Relaxed structures: SrVO3

Shear strain was applied to SrVO3 between [110] and [001]. The strain is the decrease of the right angle between them, in hundredths of a radian. Only the atoms relaxed in the strained cells.

SrVO3 (Pm-3m), spin-polarized, unstable to distortion according to a learned potential, relaxed in r2SCAN (our DFT code):
{"group": "Pm-3m", "cell": {"a": 3.841}, "sites": [["O", "3c", 0, 0.5, 0.5], ["Sr", "1a", 0, 0, 0], ["V", "1b", 0.5, 0.5, 0.5]]}

SrVO3 (Pm-3m), spin-polarized, unstable to distortion according to a learned potential, relaxed in LDA (VASP) (doubtful):
{"group": "Pm-3m", "cell": {"a": 3.782}, "sites": [["O", "3c", 0, 0.5, 0.5], ["Sr", "1a", 0, 0, 0], ["V", "1b", 0.5, 0.5, 0.5]]}

SrVO3 (Pm-3m), spin-polarized, unstable to distortion according to a learned potential, relaxed in rMS-RPBEl (VASP):
{"group": "Pm-3m", "cell": {"a": 3.884}, "sites": [["O", "3c", 0, 0.5, 0.5], ["Sr", "1a", 0, 0, 0], ["V", "1b", 0.5, 0.5, 0.5]]}

SrVO3 (Pm-3m), spin-polarized, unstable to distortion according to a learned potential, relaxed in revTPSS (VASP) (doubtful):
{"group": "Pm-3m", "cell": {"a": 3.849}, "sites": [["O", "3c", 0, 0.5, 0.5], ["Sr", "1a", 0, 0, 0], ["V", "1b", 0.5, 0.5, 0.5]]}

SrVO3 (Pm-3m), spin-polarized, unstable to distortion according to a learned potential, relaxed in vdW-DF2 (SIESTA):
{"group": "Pm-3m", "cell": {"a": 3.941}, "sites": [["O", "3c", 0, 0.5, 0.5], ["Sr", "1a", 0, 0, 0], ["V", "1b", 0.5, 0.5, 0.5]]}

SrVO3 (Pm-3m), +2.25% shear strain between [110] and [001], spin-polarized, relaxed in r2SCAN (our DFT code):
{"group": "C2/m", "cell": {"a": 5.432, "b": 5.432, "c": 3.841, "beta": 91.29}, "sites": [["O", "2b", 0, 0.5, 0], ["O", "4f", 0.25, 0.25, 0.5], ["Sr", "2a", 0, 0, 0], ["V", "2d", 0, 0.5, 0.5]]}

SrVO3 (Pm-3m), +2.25% shear strain between [110] and [001], spin-polarized, relaxed in PBEsol (GPAW) (doubtful):
{"group": "C2/m", "cell": {"a": 5.409, "b": 5.408, "c": 3.825, "beta": 91.29}, "sites": [["O", "2b", 0, 0.5, 0], ["O", "4f", 0.25, 0.25, 0.5], ["Sr", "2a", 0, 0, 0], ["V", "2d", 0, 0.5, 0.5]]}

SrVO3 (Pm-3m), +2.25% shear strain between [110] and [001], spin-polarized, relaxed in LDA (VASP) (doubtful):
{"group": "C2/m", "cell": {"a": 5.349, "b": 5.348, "c": 3.782, "beta": 91.29}, "sites": [["O", "2b", 0, 0.5, 0], ["O", "4f", 0.25, 0.25, 0.5], ["Sr", "2a", 0, 0, 0], ["V", "2d", 0, 0.5, 0.5]]}

SrVO3 (Pm-3m), +2.25% shear strain between [110] and [001], spin-polarized, relaxed in rMS-RPBEl (VASP):
{"group": "C2/m", "cell": {"a": 5.493, "b": 5.493, "c": 3.884, "beta": 91.29}, "sites": [["O", "2b", 0, 0.5, 0], ["O", "4f", 0.25, 0.25, 0.5], ["Sr", "2a", 0, 0, 0], ["V", "2d", 0, 0.5, 0.5]]}

SrVO3 (Pm-3m), +2.25% shear strain between [110] and [001], spin-polarized, relaxed in revTPSS (VASP) (doubtful):
{"group": "C2/m", "cell": {"a": 5.443, "b": 5.443, "c": 3.849, "beta": 91.29}, "sites": [["O", "2b", 0, 0.5, 0], ["O", "4f", 0.25, 0.25, 0.5], ["Sr", "2a", 0, 0, 0], ["V", "2d", 0, 0.5, 0.5]]}

SrVO3 (Pm-3m), +2.25% shear strain between [110] and [001], spin-polarized, relaxed in vdW-DF2 (SIESTA):
{"group": "C2/m", "cell": {"a": 5.574, "b": 5.574, "c": 3.942, "beta": 91.29}, "sites": [["O", "2b", 0, 0.5, 0], ["O", "4f", 0.25, 0.25, 0.5], ["Sr", "2a", 0, 0, 0], ["V", "2d", 0, 0.5, 0.5]]}

SrVO3 (Pm-3m), +4.5% shear strain between [110] and [001], spin-polarized, relaxed in r2SCAN (our DFT code):
{"group": "C2/m", "cell": {"a": 5.433, "b": 5.432, "c": 3.842, "beta": 92.58}, "sites": [["O", "2b", 0, 0.5, 0], ["O", "4f", 0.25, 0.25, 0.5], ["Sr", "2a", 0, 0, 0], ["V", "2d", 0, 0.5, 0.5]]}

SrVO3 (Pm-3m), +4.5% shear strain between [110] and [001], spin-polarized, relaxed in PBEsol (GPAW) (doubtful):
{"group": "C2/m", "cell": {"a": 5.41, "b": 5.408, "c": 3.825, "beta": 92.58}, "sites": [["O", "2b", 0, 0.5, 0], ["O", "4f", 0.25, 0.25, 0.5], ["Sr", "2a", 0, 0, 0], ["V", "2d", 0, 0.5, 0.5]]}

SrVO3 (Pm-3m), +4.5% shear strain between [110] and [001], spin-polarized, relaxed in LDA (VASP) (doubtful):
{"group": "C2/m", "cell": {"a": 5.35, "b": 5.348, "c": 3.783, "beta": 92.58}, "sites": [["O", "2b", 0, 0.5, 0], ["O", "4f", 0.25, 0.25, 0.5], ["Sr", "2a", 0, 0, 0], ["V", "2d", 0, 0.5, 0.5]]}

SrVO3 (Pm-3m), +4.5% shear strain between [110] and [001], spin-polarized, relaxed in rMS-RPBEl (VASP):
{"group": "C2/m", "cell": {"a": 5.494, "b": 5.493, "c": 3.885, "beta": 92.58}, "sites": [["O", "2b", 0, 0.5, 0], ["O", "4f", 0.25, 0.25, 0.5], ["Sr", "2a", 0, 0, 0], ["V", "2d", 0, 0.5, 0.5]]}

SrVO3 (Pm-3m), +4.5% shear strain between [110] and [001], spin-polarized, relaxed in revTPSS (VASP) (doubtful):
{"group": "C2/m", "cell": {"a": 5.444, "b": 5.443, "c": 3.85, "beta": 92.58}, "sites": [["O", "2b", 0, 0.5, 0], ["O", "4f", 0.25, 0.25, 0.5], ["Sr", "2a", 0, 0, 0], ["V", "2d", 0, 0.5, 0.5]]}

SrVO3 (Pm-3m), +4.5% shear strain between [110] and [001], spin-polarized, relaxed in vdW-DF2 (SIESTA):
{"group": "C2/m", "cell": {"a": 5.575, "b": 5.574, "c": 3.942, "beta": 92.58}, "sites": [["O", "2b", 0, 0.5, 0], ["O", "4f", 0.25, 0.25, 0.5], ["Sr", "2a", 0, 0, 0], ["V", "2d", 0, 0.5, 0.5]]}

SrVO3 (Pm-3m), +6.75% shear strain between [110] and [001], spin-polarized, relaxed in r2SCAN (our DFT code):
{"group": "C2/m", "cell": {"a": 5.435, "b": 5.432, "c": 3.843, "beta": 93.87}, "sites": [["O", "2b", 0, 0.5, 0], ["O", "4f", 0.25, 0.25, 0.5], ["Sr", "2a", 0, 0, 0], ["V", "2d", 0, 0.5, 0.5]]}

SrVO3 (Pm-3m), +6.75% shear strain between [110] and [001], spin-polarized, relaxed in PBEsol (GPAW) (doubtful):
{"group": "C2/m", "cell": {"a": 5.412, "b": 5.408, "c": 3.827, "beta": 93.87}, "sites": [["O", "2b", 0, 0.5, 0], ["O", "4f", 0.25, 0.25, 0.5], ["Sr", "2a", 0, 0, 0], ["V", "2d", 0, 0.5, 0.5]]}

SrVO3 (Pm-3m), +6.75% shear strain between [110] and [001], spin-polarized, relaxed in LDA (VASP) (doubtful):
{"group": "C2/m", "cell": {"a": 5.351, "b": 5.348, "c": 3.784, "beta": 93.87}, "sites": [["O", "2b", 0, 0.5, 0], ["O", "4f", 0.25, 0.25, 0.5], ["Sr", "2a", 0, 0, 0], ["V", "2d", 0, 0.5, 0.5]]}

SrVO3 (Pm-3m), +6.75% shear strain between [110] and [001], spin-polarized, relaxed in rMS-RPBEl (VASP):
{"group": "C2/m", "cell": {"a": 5.496, "b": 5.493, "c": 3.886, "beta": 93.87}, "sites": [["O", "2b", 0, 0.5, 0], ["O", "4f", 0.25, 0.25, 0.5], ["Sr", "2a", 0, 0, 0], ["V", "2d", 0, 0.5, 0.5]]}

SrVO3 (Pm-3m), +6.75% shear strain between [110] and [001], spin-polarized, relaxed in revTPSS (VASP) (doubtful):
{"group": "C2/m", "cell": {"a": 5.446, "b": 5.443, "c": 3.851, "beta": 93.87}, "sites": [["O", "2b", 0, 0.5, 0], ["O", "4f", 0.25, 0.25, 0.5], ["Sr", "2a", 0, 0, 0], ["V", "2d", 0, 0.5, 0.5]]}

SrVO3 (Pm-3m), +6.75% shear strain between [110] and [001], spin-polarized, relaxed in vdW-DF2 (SIESTA):
{"group": "C2/m", "cell": {"a": 5.577, "b": 5.574, "c": 3.944, "beta": 93.87}, "sites": [["O", "2b", 0, 0.5, 0], ["O", "4f", 0.25, 0.25, 0.5], ["Sr", "2a", 0, 0, 0], ["V", "2d", 0, 0.5, 0.5]]}
